Relaxed structures: Sr3ZrTi2O9

In Sr3ZrTi2O9, one Ti atom in 6 was replaced by Nb or Bi. All runs used one cell of 45 atoms, in which the atoms and the lattice relaxed.

Sr3ZrTi2O9 (P-3), relaxed in PBEsol (Quantum ESPRESSO):
{"group": "P-3", "cell": {"a": 5.602, "c": 6.885}, "sites": [["O", "3e", 0, 0.5, 0], ["O", "6g", 0.1714, 0.8283, 0.3248], ["Sr", "1a", 0, 0, 0], ["Sr", "2d", "1/3", "2/3", 0.6765], ["Ti", "2d", "1/3", "2/3", 0.1614], ["Zr", "1b", 0, 0, 0.5]]}

Nb substituting for Ti in Sr3ZrTi2O9 (P-3), 1 in 6, spin-polarized, relaxed in PBEsol (Quantum ESPRESSO):
{"group": "R3", "cell": {"a": 9.745, "c": 20.725}, "sites": [["Nb", "3a", 0, 0, 0.2808], ["O", "9b", 0, 0.5045, 0.7747], ["O", "9b", 0.0008, 0.8323, 0.3335], ["O", "9b", 0.0012, 0.8338, 0.6666], ["O", "9b", 0.1608, 0.8271, 0.4418], ["O", "9b", 0.1615, 0, 0.5579], ["O", "9b", 0.1627, 0.0008, 0.8915], ["O", "9b", 0.1633, 0.8298, 0.7748], ["O", "9b", 0.1638, 0.0009, 0.2244], ["O", "9b", 0.1668, 0.1662, 0.9999], ["Sr", "3a", 0, 0, 0.1057], ["Sr", "3a", 0, 0, 0.446], ["Sr", "3a", 0, 0, 0.7748], ["Sr", "9b", 0.0001, 0.3395, 0.3337], ["Sr", "9b", 0.0055, 0.6715, 0.5585], ["Ti", "3a", 0, 0, 0.6137], ["Ti", "3a", 0, 0, 0.9457], ["Ti", "9b", 0.0035, 0.6693, 0.7213], ["Zr", "9b", 0.0009, 0.3358, 0.166]]}

Bi substituting for Ti in Sr3ZrTi2O9 (P-3), 1 in 6, spin-polarized, relaxed in PBEsol (Quantum ESPRESSO):
{"group": "R3", "cell": {"a": 9.821, "c": 20.863}, "sites": [["Bi", "3a", 0, 0, 0.6153], ["O", "9b", 0.0124, 0.8409, 0.3338], ["O", "9b", 0.0258, 0.8516, 0.9989], ["O", "9b", 0.0473, 0.8308, 0.6645], ["O", "9b", 0.1624, 0.8115, 0.7796], ["O", "9b", 0.1647, 0.3384, 0.1023], ["O", "9b", 0.1693, 0.0151, 0.2262], ["O", "9b", 0.1707, 0.0175, 0.8891], ["O", "9b", 0.172, 0.8244, 0.4384], ["O", "9b", 0.1871, 0.0447, 0.5501], ["Sr", "3a", 0, 0, 0.1085], ["Sr", "3a", 0, 0, 0.4412], ["Sr", "3a", 0, 0, 0.7892], ["Sr", "9b", 0.0002, 0.6545, 0.5633], ["Sr", "9b", 0.015, 0.3376, 0.0012], ["Ti", "3a", 0, 0, 0.2806], ["Ti", "3a", 0, 0, 0.951], ["Ti", "9b", 0.003, 0.6681, 0.0574], ["Zr", "9b", 0.004, 0.3349, 0.8334]]}
